Crystal record: Al7P5Sb2 (R3m)

This crystal was derived from In7P5Sb2 (R3m; itself made from InP by substitution) by replacing In by Al.

How was it computed?
The geometry is from r2SCAN (VASP, 450 eV cutoff) under symmetry constraints. Single-point runs followed with the hybrid HSE06 (VASP). Values from PBEsol (VASP) follow a separate relaxation.

Computing times, on virtual CPUs of a shared Intel Xeon server
Method | k-points | One run
r2SCAN (VASP) | 7×7×7 | 5.6 min on 2 CPUs
PBEsol (VASP) | 7×7×7 | 3.3 min on 2 CPUs
r2SCAN+D3(BJ) (VASP) | 7×7×7 | 33 min on 2 CPUs
HSE06 (VASP) | 4×4×4 | 5.8 min on 16 CPUs
One run is the wall time to compute the 14-atom cell from scratch, at fixed geometry with those k-points, plus any analysis of its bands, orbitals and charges, which differs between methods.

Spin-orbit coupling is left out of the properties listed below, though the crystal holds Sb. The formation energy's elemental references include orthorhombic P.

Where are the atoms?
data_Al7P5Sb2
_symmetry_space_group_name_H-M 'R3m'
_symmetry_Int_Tables_number 160
_cell_length_a 4.005
_cell_length_b 4.005
_cell_length_c 69.031
_cell_angle_alpha 90
_cell_angle_beta 90
_cell_angle_gamma 120
loop_
_atom_site_label
_atom_site_fract_x
_atom_site_fract_y
_atom_site_fract_z
P1 0 0 0.0358
P2 0 0 0.7475
P3 0 0 0.18
P4 0 0 0.8916
P5 0 0 0.3242
Al1 0 0 0.0014
Al2 0 0 0.7131
Al3 0 0 0.4247
Al4 0 0 0.1457
Al5 0 0 0.8572
Al6 0 0 0.5688
Al7 0 0 0.2899
Sb1 0 0 0.4631
Sb2 0 0 0.6073

What is known of its stability?
At 0 K, the machine-learned potential SevenNet-0 finds no imaginary vibration in a supercell of 56 atoms.

What does the calculation predict?
Band gap (eV): r2SCAN gives 0.42, HSE06 gives 0.80, PBEsol gives 0.03
Formation energy (eV/atom): r2SCAN gives −0.530, PBEsol gives −0.373
Volume per atom (Å³): r2SCAN gives 22.84, PBEsol gives 22.76
Harmonic-mean electron mass (m_e): r2SCAN gives 0.340

In r2SCAN the gap is indirect; the valence edge is mainly Sb p; the conduction edge is mainly Al p and P s.